Relaxed structures: GaN

In GaN, one N atom in 18 was replaced by C, P or As. All runs used one cell of 36 atoms, in which the atoms and the lattice relaxed.

As substituting for N in GaN (P63mc), 1 in 18, relaxed in PBEsol (VASP):
{"group": "R3m", "cell": {"a": 9.671, "c": 15.789}, "sites": [["As", "3a", 0, 0, 0.3993], ["Ga", "3a", 0, 0, 0.255], ["Ga", "3a", 0, 0, 0.61], ["Ga", "3a", 0, 0, 0.945], ["Ga", "9b", 0.0826, 0.5413, 0.1186], ["Ga", "9b", 0.1063, 0.5531, 0.7741], ["Ga", "9b", 0.1109, 0.2219, 0.7782], ["Ga", "18c", 0.0005, 0.3315, 0.279], ["N", "3a", 0, 0, 0.0703], ["N", "3a", 0, 0, 0.737], ["N", "9b", 0.1045, 0.5523, 0.8973], ["N", "9b", 0.1062, 0.5531, 0.2412], ["N", "9b", 0.1104, 0.5552, 0.5709], ["N", "18c", 0.0021, 0.3395, 0.4031]]}
